Relaxed structures from a DFT study of W on Y's site in Y2O3 (Ia-3)

They can include metastable forms and reference structures, such as a clean host or a free molecule. Learned potentials proposed many of the starting structures, and made any amorphous part.

A periodic cell (O48WY31, charge +1, net moment 2 μB), relaxed in DD-RSH-CAM:
80
Lattice="0 0 -10.6087 0 10.6087 0 10.6087 0 0" pbc="T T T"
Y 7.963 2.275 -10.588
Y 2.646 2.996 -10.569
O 9.25 9.34 -9.728
O 3.842 1.391 -9.568
O 6.803 3.918 -9.562
O 1.479 6.728 -9.567
O 9.659 1.389 -9.295
O 1.299 9.716 -9.282
O 1.042 3.848 -9.221
O 6.358 6.806 -9.242
O 4.201 9.134 -9.231
O 6.713 1.046 -9.125
O 3.914 4.255 -9.126
O 9.229 6.415 -9.136
Y 5.316 2.664 -8.302
Y 0.014 7.974 -8.348
Y 2.997 0.04 -7.965
Y 8.336 0.003 -7.969
Y 7.61 5.322 -7.959
Y 2.303 5.32 -7.95
Y 0.028 2.645 -7.618
Y 5.291 7.962 -7.617
O 1.387 1.042 -6.766
O 9.234 4.252 -6.805
O 3.916 6.36 -6.785
O 6.694 9.567 -6.808
O 4.251 1.486 -6.693
O 6.36 3.828 -6.693
O 1.04 6.811 -6.705
O 9.567 9.132 -6.739
O 9.13 1.383 -6.394
O 1.484 3.918 -6.355
O 6.779 6.694 -6.363
O 3.803 9.238 -6.364
Y 10.607 0.001 -5.306
Y 2.658 2.304 -5.289
Y 7.958 2.998 -5.315
Y 5.302 5.303 -5.308
Y 10.606 5.305 -5.308
Y 2.649 7.61 -5.297
Y 7.949 8.305 -5.327
Y 5.302 10.608 -5.306
O 6.802 1.37 -4.251
O 9.121 6.69 -4.257
O 3.826 3.914 -4.25
O 1.475 9.226 -4.221
O 1.042 1.477 -3.874
O 9.568 3.798 -3.91
O 4.248 6.779 -3.921
O 6.357 9.121 -3.92
O 3.912 1.043 -3.804
O 6.691 4.249 -3.829
O 1.372 6.355 -3.81
O 9.219 9.564 -3.847
Y 5.318 2.647 -2.998
Y 10.58 7.962 -2.995
Y 2.996 5.289 -2.653
Y 8.303 5.286 -2.663
Y 2.27 10.603 -2.646
Y 7.61 10.57 -2.65
Y 10.59 2.634 -2.267
Y 5.288 7.945 -2.312
O 1.378 4.19 -1.48
O 6.693 6.355 -1.488
O 3.894 9.564 -1.488
O 6.404 1.472 -1.383
O 4.247 3.801 -1.372
O 9.563 6.761 -1.393
O 9.308 0.891 -1.331
O 0.946 9.22 -1.319
O 9.128 3.881 -1.045
O 3.804 6.69 -1.05
O 6.765 9.217 -1.048
O 1.357 1.268 -0.886
W -0.001 0 -0.002
Y 0 5.305 -0.004
Y 5.304 5.303 -0.004
Y 7.96 7.613 -0.043
Y 2.642 8.332 -0.028
Y 5.304 10.607 -0.001

A periodic cell (O48WY31, net moment 3 μB), relaxed in DD-RSH-CAM:
80
Lattice="0 0 -10.6087 0 10.6087 0 10.6087 0 0" pbc="T T T"
Y 7.978 2.269 -10.604
Y 2.636 2.987 -10.599
O 3.833 1.387 -9.565
O 6.797 3.917 -9.565
O 1.479 6.705 -9.569
O 9.185 9.267 -9.619
O 9.615 1.422 -9.27
O 1.044 3.834 -9.224
O 6.353 6.801 -9.233
O 4.234 9.132 -9.229
O 1.34 9.617 -9.189
O 6.704 1.042 -9.13
O 3.915 4.253 -9.126
O 9.226 6.375 -9.134
Y 5.313 2.655 -8.313
Y 0.007 7.981 -8.341
Y 2.985 0.011 -7.975
Y 2.299 5.315 -7.957
Y 7.607 5.313 -7.965
Y 8.338 10.6 -7.982
Y 0.011 2.636 -7.624
Y 5.293 7.961 -7.611
O 1.386 1.045 -6.777
O 9.23 4.255 -6.803
O 3.917 6.354 -6.785
O 6.691 9.561 -6.801
O 4.252 1.485 -6.695
O 6.354 3.825 -6.693
O 1.044 6.797 -6.695
O 9.564 9.127 -6.707
O 9.13 1.381 -6.377
O 1.484 3.917 -6.359
O 6.783 6.69 -6.358
O 3.807 9.23 -6.356
Y -0.001 -0.001 -5.308
Y 5.303 0 -5.307
Y 2.654 2.3 -5.298
Y 7.962 3.001 -5.316
Y -0.001 5.304 -5.306
Y 5.304 5.304 -5.306
Y 2.644 7.608 -5.299
Y 7.952 8.308 -5.315
O 6.799 1.378 -4.257
O 3.824 3.918 -4.257
O 9.123 6.691 -4.256
O 1.476 9.227 -4.236
O 1.041 1.48 -3.907
O 9.562 3.81 -3.918
O 4.251 6.784 -3.921
O 6.353 9.124 -3.919
O 3.916 1.046 -3.814
O 6.689 4.253 -3.827
O 1.377 6.354 -3.81
O 9.22 9.564 -3.837
Y 5.311 2.646 -3.003
Y 10.595 7.972 -2.99
Y 8.307 5.295 -2.658
Y 2.269 0.009 -2.631
Y 3.001 5.294 -2.649
Y 7.62 10.596 -2.639
Y 10.601 2.628 -2.272
Y 5.295 7.952 -2.302
O 1.381 4.234 -1.479
O 6.691 6.354 -1.486
O 3.903 9.565 -1.485
O 9.266 0.992 -1.425
O 6.373 1.477 -1.385
O 4.254 3.807 -1.38
O 9.563 6.773 -1.39
O 0.991 9.185 -1.344
O 1.421 1.341 -0.994
O 9.127 3.903 -1.046
O 3.808 6.692 -1.049
O 6.772 9.222 -1.048
Y 5.302 0.001 -0.003
W 10.607 0 -0.003
Y 5.302 5.304 -0.002
Y 10.607 5.304 -0.002
Y 7.971 7.621 -0.016
Y 2.628 8.34 -0.009

A periodic cell (O48WY31, charge -1, net moment 2 μB), relaxed in DD-RSH-CAM:
80
Lattice="0 0 -10.6087 0 10.6087 0 10.6087 0 0" pbc="T T T"
Y 7.979 2.276 -10.605
W 0.063 0.064 -10.547
Y 2.548 2.921 -10.492
O 3.947 1.395 -9.638
O 6.792 3.925 -9.569
O 1.481 6.719 -9.577
O 9.202 9.286 -9.61
O 9.558 1.437 -9.269
O 0.972 3.949 -9.216
O 6.343 6.81 -9.236
O 4.228 9.149 -9.239
O 1.341 9.559 -9.174
O 6.718 1.034 -9.129
O 3.9 4.253 -9.11
O 9.21 6.396 -9.141
Y 5.317 2.653 -8.327
Y 0.005 7.98 -8.335
Y 2.92 0.118 -8.062
Y 2.283 5.319 -7.958
Y 7.612 5.311 -7.965
Y 8.339 10.601 -7.981
Y 0.118 2.549 -7.69
Y 5.267 7.981 -7.613
O 9.23 4.266 -6.806
O 3.912 6.359 -6.783
O 6.686 9.559 -6.806
O 1.395 0.973 -6.662
O 4.252 1.5 -6.71
O 6.358 3.828 -6.698
O 1.041 6.793 -6.686
O 9.556 9.112 -6.692
O 9.148 1.372 -6.383
O 1.5 3.9 -6.358
O 6.776 6.693 -6.358
O 3.804 9.231 -6.345
Y 5.287 -0.001 -5.33
Y 2.652 2.284 -5.292
Y 7.98 2.998 -5.343
Y 5.299 5.3 -5.311
Y 10.607 5.281 -5.323
Y 2.645 7.613 -5.299
Y 7.946 8.303 -5.314
Y 10.599 10.602 -5.283
O 6.809 1.375 -4.267
O 3.827 3.913 -4.252
O 9.124 6.686 -4.261
O 1.469 9.211 -4.215
O 1.033 1.482 -3.892
O 9.558 3.805 -3.924
O 4.252 6.776 -3.918
O 6.349 9.125 -3.925
O 3.924 1.042 -3.818
O 6.692 4.253 -3.835
O 1.374 6.344 -3.8
O 9.213 9.546 -3.816
Y 5.311 2.646 -2.998
Y 10.595 7.969 -2.98
Y 8.302 5.297 -2.664
Y 2.276 0.006 -2.631
Y 2.997 5.268 -2.63
Y 7.629 10.596 -2.642
Y 10.6 2.631 -2.271
Y 5.296 7.947 -2.308
O 1.371 4.228 -1.462
O 6.685 6.349 -1.486
O 3.917 9.557 -1.498
O 9.285 1.002 -1.408
O 6.395 1.471 -1.4
O 4.265 3.804 -1.38
O 9.545 6.795 -1.396
O 1.001 9.203 -1.325
O 1.436 1.342 -1.052
O 9.111 3.918 -1.054
O 3.804 6.687 -1.052
O 6.794 9.214 -1.065
Y 5.28 5.288 -0.003
Y 10.601 5.328 -0.01
Y 7.968 7.631 -0.015
Y 2.63 8.34 -0.01
Y 5.327 10.601 -0.009
